Relaxed structures: GaAlN2

One point defect at a time was put into GaAlN2: N vacancy (site 1 of 2); N vacancy (site 2 of 2); Ga vacancy. The perfect cell has 32 atoms. Its lattice was held, and the atoms relaxed.

A neutral N vacancy (site 1 of 2) in GaAlN2 (Pmc21), 32-atom cell, spin-polarized, relaxed in PBE (VASP):
31
Lattice="0 5.4866 5.1422 0 -5.4866 5.1422 6.3468 0 5.1422" pbc="T T T"
Ga 1.587 1.008 2.494
Al 0.015 -1.816 2.572
N 1.587 -0.912 3.142
Ga 1.587 -0.917 5.125
Ga 4.776 -0.943 5.131
Al 0.006 1.84 5.157
Al 3.167 1.84 5.157
N 4.765 0.938 5.748
N 1.587 0.951 5.735
N 0.001 -1.893 5.783
N 3.172 -1.893 5.783
N 0.015 3.623 5.812
Al 3.179 -1.856 7.695
Ga 1.587 0.896 7.714
Ga 4.756 0.916 7.732
Al 3.158 3.67 7.714
N 1.587 -0.996 8.226
N 4.756 -0.962 8.294
N 4.765 4.525 8.294
N 3.21 -3.607 8.409
N 0.021 1.871 8.389
N 3.153 1.871 8.389
N 6.311 1.879 8.409
Ga 1.587 -0.833 10.232
Al 6.335 -3.674 10.289
Ga 4.744 -0.943 10.273
Al 3.186 1.813 10.289
N 4.755 0.938 10.89
N 3.158 -1.864 10.954
Al 6.341 -1.856 12.837
Ga 4.764 0.916 12.875

A neutral N vacancy (site 2 of 2) in GaAlN2 (Pmc21), 32-atom cell, spin-polarized, relaxed in PBE (VASP):
31
Lattice="0 5.4866 5.1422 0 -5.4866 5.1422 6.3468 0 5.1422" pbc="T T T"
Al 0 -1.821 2.56
Ga 1.55 1.031 2.615
N 1.576 -0.921 3.144
Al 0 -3.673 5.129
Ga 1.589 -0.944 5.122
Ga 4.753 -0.926 5.141
Al 3.187 1.83 5.138
Al 0 1.811 5.158
N 1.583 -4.541 5.73
N 1.585 0.939 5.707
N 4.764 0.945 5.73
N 0 -1.897 5.803
N 3.174 -1.878 5.804
N 0 3.593 5.771
Al 0 -1.887 7.703
Al 3.185 -1.828 7.71
Ga 1.57 0.911 7.708
Al 3.162 3.659 7.71
Ga 4.797 1.031 7.757
N 1.575 -0.981 8.297
N 4.771 -0.921 8.286
N 4.772 4.505 8.297
N 3.24 -3.602 8.381
N 0 1.877 8.36
N 3.107 1.885 8.381
Ga 1.594 -0.926 10.283
Ga 4.758 -0.944 10.264
Al 3.16 1.83 10.28
N 4.762 0.939 10.849
N 3.173 -1.878 10.947
Ga 4.776 0.911 12.85

A neutral Ga vacancy in GaAlN2 (Pmc21), 32-atom cell, spin-polarized, relaxed in PBE (VASP):
31
Lattice="0 5.4866 5.1422 0 -5.4866 5.1422 6.3468 0 5.1422" pbc="T T T"
N 1.587 -1.151 3.219
Ga 1.587 -0.911 5.134
Ga 4.766 -0.923 5.131
Al 0.01 1.827 5.156
Al 3.163 1.827 5.156
N 4.757 0.949 5.73
N 1.587 0.951 5.737
N 3.18 -1.86 5.803
Al 0.018 -1.821 7.696
Al 3.156 -1.821 7.696
Al 6.316 -1.835 7.7
Ga 1.587 0.927 7.73
Ga 4.791 0.906 7.692
Al 3.204 3.651 7.7
N 1.587 -0.952 8.299
N 4.751 -0.951 8.297
N 4.769 4.536 8.297
N 3.303 -3.533 8.43
N 3.192 1.866 8.366
N 6.217 1.953 8.43
Al 6.322 -3.635 10.286
Ga 1.587 -0.933 10.304
Ga 4.754 -0.923 10.273
Al 3.198 1.852 10.286
N 1.587 0.961 10.665
N 6.34 -1.86 10.945
N 4.763 0.949 10.872
N 3.176 -1.871 10.95
N 6.344 3.615 10.95
Ga 4.729 0.906 12.834
N 6.328 1.866 13.508
